Relaxed structures: InGaAlP3

In InGaAlP3, every P atom was replaced by N or As. Each began in the structure of InGaAlP3, and the atoms and the lattice relaxed within its symmetry.

InGaAlAs3 (P3m1), held on the lattice of InGaAlP3, relaxed in PBE (VASP):
{"group": "P3m1", "cell": {"a": 3.995, "c": 9.827}, "sites": [["Al", "1b", "1/3", "2/3", 0.3415], ["As", "1a", 0, 0, 0.7365], ["As", "1b", "1/3", "2/3", 0.0999], ["As", "1c", "2/3", "1/3", 0.4154], ["Ga", "1c", "2/3", "1/3", 0.66], ["In", "1a", 0, 0, 0.9966]]}
